Relaxed structures: NaLiTaNbO6

In NaLiTaNbO6, one Li atom in 4 was replaced by Mg, Mn or Pb. All runs used one cell of 40 atoms, in which the atoms and the lattice relaxed.

Mg substituting for Li in NaLiTaNbO6 (R3), 1 in 4, spin-polarized, relaxed in PBEsol (VASP):
{"group": "R3", "cell": {"a": 10.68, "c": 13.765}, "sites": [["Li", "9b", 0.1674, 0.3377, 0.1192], ["Mg", "3a", 0, 0, 0.7869], ["Na", "3a", 0, 0, 0.2618], ["Na", "9b", 0.0009, 0.4997, 0.2595], ["Nb", "3a", 0, 0, 0.0003], ["Nb", "9b", 0.0011, 0.4996, 0.9987], ["O", "9b", 0.0004, 0.8114, 0.7414], ["O", "9b", 0.0014, 0.3016, 0.7409], ["O", "9b", 0.0032, 0.2137, 0.239], ["O", "9b", 0.0039, 0.7121, 0.2388], ["O", "9b", 0.0311, 0.8647, 0.407], ["O", "9b", 0.0402, 0.1591, 0.9023], ["O", "9b", 0.1687, 0.137, 0.0738], ["O", "9b", 0.1711, 0.0471, 0.571], ["Ta", "3a", 0, 0, 0.496], ["Ta", "9b", 0.167, 0.8315, 0.8289]]}

Mn substituting for Li in NaLiTaNbO6 (R3), 1 in 4, spin-polarized, relaxed in PBEsol (VASP):
{"group": "R3", "cell": {"a": 10.71, "c": 13.752}, "sites": [["Li", "9b", 0.1684, 0.3372, 0.1192], ["Mn", "3a", 0, 0, 0.7782], ["Na", "3a", 0, 0, 0.2611], ["Na", "9b", 0.0002, 0.4998, 0.2587], ["Nb", "3a", 0, 0, 0.9985], ["Nb", "9b", 0.0028, 0.5002, 0.9988], ["O", "9b", 0.0005, 0.3006, 0.7417], ["O", "9b", 0.0009, 0.808, 0.7411], ["O", "9b", 0.0036, 0.2133, 0.2393], ["O", "9b", 0.0044, 0.7133, 0.2386], ["O", "9b", 0.0312, 0.8652, 0.4076], ["O", "9b", 0.0424, 0.1616, 0.9039], ["O", "9b", 0.1683, 0.1351, 0.0741], ["O", "9b", 0.1708, 0.0469, 0.572], ["Ta", "3a", 0, 0, 0.4972], ["Ta", "9b", 0.1678, 0.831, 0.8287]]}

Pb substituting for Li in NaLiTaNbO6 (R3), 1 in 4, relaxed in PBEsol (VASP):
{"group": "R3", "cell": {"a": 10.937, "c": 13.712}, "sites": [["Li", "9b", 0.151, 0.8079, 0.121], ["Na", "3a", 0, 0, 0.2558], ["Na", "9b", 0.1663, 0.83, 0.588], ["Nb", "3a", 0, 0, 0.9977], ["Nb", "9b", 0.0072, 0.5036, 0.9986], ["O", "9b", 0.0031, 0.214, 0.2418], ["O", "9b", 0.0037, 0.777, 0.7401], ["O", "9b", 0.0061, 0.7235, 0.237], ["O", "9b", 0.0359, 0.8729, 0.4115], ["O", "9b", 0.0471, 0.3772, 0.4113], ["O", "9b", 0.0522, 0.1654, 0.9042], ["O", "9b", 0.1659, 0.1207, 0.0736], ["O", "9b", 0.169, 0.0508, 0.578], ["Pb", "3a", 0, 0, 0.7498], ["Ta", "3a", 0, 0, 0.4981], ["Ta", "9b", 0.1677, 0.3391, 0.8296]]}
